Relaxed structures: Mn3Sn

Biaxial strain was applied to Mn3Sn in the (0001) plane. Positive strain is tensile. The atoms and the rest of the lattice relaxed, so that the only stress is the imposed one.

Mn3Sn (P63/mmc), -1% biaxial strain in the (0001) plane, spin-polarized, relaxed in PBEsol (VASP):
{"group": "P6_3/mmc", "cell": {"a": 5.314, "c": 4.272}, "sites": [["Mn", "6h", 0.1518, 0.3037, 0.25], ["Sn", "2d", "1/3", "2/3", 0.75]]}

Mn3Sn (P63/mmc), -0.5% biaxial strain in the (0001) plane, spin-polarized, relaxed in PBEsol (VASP):
{"group": "P6_3/mmc", "cell": {"a": 5.34, "c": 4.26}, "sites": [["Mn", "6h", 0.1514, 0.3027, 0.25], ["Sn", "2d", "1/3", "2/3", 0.75]]}

Mn3Sn (P63/mmc), +0.5% biaxial strain in the (0001) plane, spin-polarized, relaxed in PBEsol (VASP):
{"group": "P6_3/mmc", "cell": {"a": 5.394, "c": 4.237}, "sites": [["Mn", "6h", 0.1504, 0.3009, 0.25], ["Sn", "2d", "1/3", "2/3", 0.75]]}

Mn3Sn (P63/mmc), +1% biaxial strain in the (0001) plane, spin-polarized, relaxed in PBEsol (VASP):
{"group": "P6_3/mmc", "cell": {"a": 5.421, "c": 4.225}, "sites": [["Mn", "6h", 0.15, 0.2999, 0.25], ["Sn", "2d", "1/3", "2/3", 0.75]]}

Mn3Sn (P63/mmc), +1% biaxial strain in the (0001) plane, other dimensions held, spin-polarized, relaxed in PBEsol (VASP):
{"group": "P6_3/mmc", "cell": {"a": 5.421, "c": 4.248}, "sites": [["Mn", "6h", 0.15, 0.2999, 0.25], ["Sn", "2d", "1/3", "2/3", 0.75]]}
